Relaxed structures: DyCu2Si2

Films of DyCu2Si2 with (100) faces were cut to different thicknesses. Each has the bulk's composition, and bare surfaces. The in-plane lattice was held at the bulk's, and all atoms relaxed.

DyCu2Si2 (I4/mmm), spin-polarized, relaxed in r2SCAN:
{"group": "I4/mmm", "cell": {"a": 3.965, "c": 9.971}, "sites": [["Cu", "4d", 0, 0.5, 0.25], ["Dy", "2a", 0, 0, 0], ["Si", "4e", 0, 0, 0.3819]]}

The (100) surface of DyCu2Si2 (I4/mmm), 3.9 Å film, spin-polarized, relaxed in PBEsol:
10
Lattice="9.9213 0 0 0 3.9208 0 0 0 14.9602" pbc="T T F"
Si 1.199 1.96 6.379
Si 8.722 1.96 6.379
Cu 2.423 0 6.67
Cu 7.499 0 6.67
Dy 4.961 1.96 6.686
Dy 0 0 8.274
Cu 2.538 1.96 8.29
Cu 7.383 1.96 8.29
Si 3.761 0 8.582
Si 6.16 0 8.582

The (100) surface of DyCu2Si2 (I4/mmm), 5.9 Å film, spin-polarized, relaxed in PBEsol:
15
Lattice="9.9213 0 0 0 3.9208 0 0 0 16.9205" pbc="T T F"
Si 1.177 1.96 6.358
Si 8.744 1.96 6.358
Dy 4.961 1.96 6.539
Cu 2.381 0 6.628
Cu 7.54 0 6.628
Dy 0 0 8.46
Si 3.784 0 8.46
Si 6.137 0 8.46
Cu 2.435 1.96 8.46
Cu 7.486 1.96 8.46
Cu 2.381 0 10.293
Cu 7.54 0 10.293
Dy 4.961 1.96 10.381
Si 1.177 1.96 10.562
Si 8.744 1.96 10.562

The (100) surface of DyCu2Si2 (I4/mmm), 7.8 Å film, spin-polarized, relaxed in PBEsol:
20
Lattice="9.9213 0 0 0 3.9208 0 0 0 18.8807" pbc="T T F"
Si 1.176 1.96 6.373
Si 8.746 1.96 6.373
Cu 2.373 0 6.634
Cu 7.549 0 6.634
Dy 4.961 1.96 6.567
Cu 2.464 1.96 8.436
Cu 7.457 1.96 8.436
Dy 0 0 8.461
Si 3.792 0 8.457
Si 6.129 0 8.457
Cu 2.496 0 10.445
Cu 7.425 0 10.445
Si 1.169 1.96 10.424
Dy 4.961 1.96 10.42
Si 8.753 1.96 10.424
Cu 2.588 1.96 12.246
Cu 7.333 1.96 12.246
Dy 0 0 12.314
Si 3.785 0 12.508
Si 6.136 0 12.508
